Relaxed structures: Mn3FeAl4

In Mn3FeAl4, one Fe atom in 4 was replaced by Co, Zn or Ru. All runs used one cell of 32 atoms, in which the atoms and the lattice relaxed.

Co substituting for Fe in Mn3FeAl4 (P4/mmm), 1 in 4, spin-polarized, relaxed in PBEsol:
{"group": "I4/mmm", "cell": {"a": 5.594, "c": 25.126}, "sites": [["Al", "16m", 0.2495, 0.2495, 0.4441], ["Al", "16m", 0.2498, 0.2498, 0.1854], ["Co", "2a", 0, 0, 0], ["Fe", "2b", 0, 0, 0.5], ["Fe", "4c", 0, 0.5, 0], ["Mn", "4d", 0, 0.5, 0.25], ["Mn", "4e", 0, 0, 0.1209], ["Mn", "4e", 0, 0, 0.2502], ["Mn", "4e", 0, 0, 0.3789], ["Mn", "8g", 0, 0.5, 0.1208]]}

Zn substituting for Fe in Mn3FeAl4 (P4/mmm), 1 in 4, spin-polarized, relaxed in PBEsol:
{"group": "I4/mmm", "cell": {"a": 5.551, "c": 26.016}, "sites": [["Al", "16m", 0.242, 0.242, 0.4413], ["Al", "16m", 0.2494, 0.2494, 0.186], ["Fe", "2b", 0, 0, 0.5], ["Fe", "4c", 0, 0.5, 0], ["Mn", "4d", 0, 0.5, 0.25], ["Mn", "4e", 0, 0, 0.1219], ["Mn", "4e", 0, 0, 0.2502], ["Mn", "4e", 0, 0, 0.3765], ["Mn", "8g", 0, 0.5, 0.1212], ["Zn", "2a", 0, 0, 0]]}

Ru substituting for Fe in Mn3FeAl4 (P4/mmm), 1 in 4, spin-polarized, relaxed in PBEsol:
{"group": "I4/mmm", "cell": {"a": 5.692, "c": 24.382}, "sites": [["Al", "16m", 0.2454, 0.2454, 0.4423], ["Al", "16m", 0.2498, 0.2498, 0.3135], ["Fe", "2b", 0, 0, 0.5], ["Fe", "4c", 0, 0.5, 0], ["Mn", "4d", 0, 0.5, 0.25], ["Mn", "4e", 0, 0, 0.1227], ["Mn", "4e", 0, 0, 0.2499], ["Mn", "4e", 0, 0, 0.3766], ["Mn", "8g", 0, 0.5, 0.1228], ["Ru", "2a", 0, 0, 0]]}

Ru substituting for Fe in Mn3FeAl4 (P4/mmm), 1 in 4, spin-polarized, relaxed in r2SCAN (doubtful):
{"group": "I4/mmm", "cell": {"a": 5.96, "c": 24.244}, "sites": [["Al", "16m", 0.2427, 0.2427, 0.4437], ["Al", "16m", 0.2453, 0.2453, 0.1858], ["Fe", "2b", 0, 0, 0.5], ["Fe", "4c", 0, 0.5, 0], ["Mn", "4d", 0, 0.5, 0.25], ["Mn", "4e", 0, 0, 0.119], ["Mn", "4e", 0, 0, 0.2529], ["Mn", "4e", 0, 0, 0.3757], ["Mn", "8g", 0, 0.5, 0.1218], ["Ru", "2a", 0, 0, 0]]}
